Relaxed structures: CoCu4Al5

Films of CoCu4Al5 with (010) faces were cut to different thicknesses. Each has the bulk's composition, and bare surfaces. Indices refer to the conventional cell of the ordered crystal (C2/m). The in-plane lattice was held at the bulk's, and all atoms relaxed.

The (010) surface of CoCu4Al5 (C2/m), 4.0 Å film, spin-polarized, relaxed in r2SCAN:
20
Lattice="9.9966 -0.0044 0 -0.1404 6.6896 0 0 0 14.9949" pbc="T T F"
Cu 5.989 1.044 6.447
Cu 7.471 3.114 6.409
Al -0.07 3.345 6.38
Cu 2.386 3.571 6.409
Cu 3.868 5.642 6.447
Al 8.558 0.814 6.457
Al 1.298 5.871 6.457
Al 3.512 1.364 6.643
Al 6.344 5.321 6.643
Co 4.928 3.343 6.801
Co 0 0 8.194
Al 1.416 1.979 8.351
Al 8.44 4.707 8.351
Cu 8.936 2.295 8.548
Al 6.367 2.524 8.538
Al 3.489 4.161 8.538
Cu 0.92 4.391 8.548
Al 4.998 -0.002 8.615
Cu 7.454 0.224 8.586
Cu 2.402 6.461 8.586

The (010) surface of CoCu4Al5 (C2/m), 4.0 Å film, spin-polarized, relaxed in PBEsol:
20
Lattice="10.0009 0 0 -0.1375 6.6665 0 0 0 14.9949" pbc="T T F"
Cu 7.471 3.1 6.376
Al -0.069 3.333 6.353
Cu 2.393 3.566 6.376
Al 8.547 0.779 6.482
Cu 5.995 1.05 6.467
Cu 3.869 5.617 6.467
Al 1.316 5.887 6.482
Al 3.537 1.383 6.656
Al 6.326 5.284 6.656
Co 4.932 3.333 6.834
Co 0 0 8.161
Al 1.395 1.951 8.339
Al 8.469 4.716 8.339
Cu 8.938 2.283 8.528
Al 6.385 2.554 8.512
Al 3.478 4.112 8.512
Cu 0.926 4.383 8.528
Al 5 0 8.642
Cu 7.462 0.233 8.619
Cu 2.401 6.434 8.619

The (010) surface of CoCu4Al5 (C2/m), 6.0 Å film, relaxed in r2SCAN:
30
Lattice="9.9966 -0.0044 0 -0.1404 6.6896 0 0 0 16.9898" pbc="T T F"
Al -0.07 3.345 6.401
Al 8.717 0.713 6.495
Cu 6.044 1.056 6.494
Cu 7.491 3.074 6.508
Co 4.928 3.343 6.544
Cu 2.366 3.612 6.508
Cu 3.812 5.629 6.494
Al 1.139 5.972 6.495
Al 3.513 1.418 6.567
Al 6.344 5.267 6.567
Co 0 0 8.495
Al 4.998 -0.002 8.495
Cu 7.421 0.102 8.495
Al 1.397 2.013 8.495
Cu 8.872 2.233 8.495
Al 6.085 2.678 8.495
Al 3.771 4.007 8.495
Cu 0.984 4.452 8.495
Al 8.459 4.673 8.495
Cu 2.436 6.583 8.495
Al 3.513 1.418 10.423
Co 4.928 3.343 10.446
Al 6.344 5.267 10.423
Al 8.717 0.713 10.495
Cu 6.044 1.056 10.496
Cu 7.491 3.074 10.482
Cu 2.366 3.612 10.482
Cu 3.812 5.629 10.496
Al 1.139 5.972 10.495
Al -0.07 3.345 10.589

The (010) surface of CoCu4Al5 (C2/m), 6.0 Å film, relaxed in PBEsol:
30
Lattice="10.0009 0 0 -0.1375 6.6665 0 0 0 16.9898" pbc="T T F"
Al -0.069 3.333 6.389
Al 8.721 0.697 6.493
Cu 6.045 1.058 6.498
Cu 7.497 3.061 6.504
Co 4.932 3.333 6.549
Cu 2.367 3.605 6.504
Cu 3.818 5.608 6.498
Al 1.143 5.97 6.493
Al 3.513 1.416 6.555
Al 6.351 5.25 6.555
Co 0 0 8.495
Al 5 0 8.495
Cu 7.421 0.113 8.495
Al 1.393 2.003 8.495
Cu 8.87 2.229 8.495
Al 6.104 2.682 8.495
Al 3.759 3.985 8.495
Cu 0.994 4.438 8.495
Al 8.471 4.664 8.495
Cu 2.443 6.554 8.495
Al 3.513 1.416 10.435
Co 4.932 3.333 10.44
Al 6.351 5.25 10.435
Al 8.721 0.697 10.497
Cu 6.045 1.058 10.492
Cu 7.497 3.061 10.486
Cu 2.367 3.605 10.486
Cu 3.818 5.608 10.492
Al 1.143 5.97 10.497
Al -0.069 3.333 10.601
